Relaxed structures: CdGeAs4P2

In CdGeAs4P2 at 3 GPa, every As atom was replaced by Sb or Bi. Each began in the structure of CdGeAs4P2, and the atoms and the lattice relaxed at 3 GPa within its symmetry.

CdGeAs4P2 (P-6m2), at 3 GPa, relaxed in PBEsol (VASP):
{"group": "P-6m2", "cell": {"a": 3.559, "c": 13.184}, "sites": [["As", "2h", "1/3", "2/3", 0.1281], ["As", "2i", "2/3", "1/3", 0.3512], ["Cd", "1d", "1/3", "2/3", 0.5], ["Ge", "1e", "2/3", "1/3", 0], ["P", "2g", 0, 0, 0.2437]]}

CdGeSb4P2 (P-6m2), at 3 GPa, relaxed in PBEsol (VASP):
{"group": "P-6m2", "cell": {"a": 3.823, "c": 14.07}, "sites": [["Cd", "1d", "1/3", "2/3", 0.5], ["Ge", "1e", "2/3", "1/3", 0], ["P", "2g", 0, 0, 0.2443], ["Sb", "2h", "1/3", "2/3", 0.1257], ["Sb", "2i", "2/3", "1/3", 0.3568]]}

CdGeBi4P2 (P-6m2), at 3 GPa, relaxed in PBEsol (VASP):
{"group": "P-6m2", "cell": {"a": 3.924, "c": 14.726}, "sites": [["Bi", "2h", "1/3", "2/3", 0.1242], ["Bi", "2i", "2/3", "1/3", 0.3561], ["Cd", "1d", "1/3", "2/3", 0.5], ["Ge", "1e", "2/3", "1/3", 0], ["P", "2g", 0, 0, 0.2448]]}
